Relaxed structures: PbSnS2

In PbSnS2, every Pb atom was replaced by Cd or Ba. Each began in the structure of PbSnS2, and the atoms and the lattice relaxed within its symmetry.

BaSnS2 (R-3m), held on the lattice of PbSnS2, relaxed in PBEsol (VASP):
{"group": "R-3m", "cell": {"a": 4.116, "c": 20.178}, "sites": [["Ba", "3a", 0, 0, 0], ["S", "6c", 0, 0, 0.2431], ["Sn", "3b", 0, 0, 0.5]]}
